Relaxed structures: Fe2Rh4InGa

In Fe2Rh4InGa, every Rh atom was replaced by Cu or Ru. Each began in the structure of Fe2Rh4InGa, and the atoms and the lattice relaxed within its symmetry.

Fe2Rh4InGa (P4/mmm), spin-polarized, relaxed in LDA (Quantum ESPRESSO):
{"group": "P4/mmm", "cell": {"a": 4.159, "c": 6.245}, "sites": [["Fe", "1a", 0, 0, 0], ["Fe", "1d", 0.5, 0.5, 0.5], ["Ga", "1c", 0.5, 0.5, 0], ["In", "1b", 0, 0, 0.5], ["Rh", "4i", 0, 0.5, 0.2349]]}

Fe2Ru4InGa (P4/mmm), spin-polarized, relaxed in LDA (Quantum ESPRESSO):
{"group": "P4/mmm", "cell": {"a": 4.196, "c": 6.045}, "sites": [["Fe", "1a", 0, 0, 0], ["Fe", "1d", 0.5, 0.5, 0.5], ["Ga", "1c", 0.5, 0.5, 0], ["In", "1b", 0, 0, 0.5], ["Ru", "4i", 0, 0.5, 0.2347]]}

Fe2Cu4InGa (P4/mmm), held on the lattice of Fe2Rh4InGa, spin-polarized, relaxed in PBEsol (VASP):
{"group": "P4/mmm", "cell": {"a": 4.177, "c": 6.379}, "sites": [["Cu", "4i", 0, 0.5, 0.23], ["Fe", "1a", 0, 0, 0], ["Fe", "1d", 0.5, 0.5, 0.5], ["Ga", "1c", 0.5, 0.5, 0], ["In", "1b", 0, 0, 0.5]]}
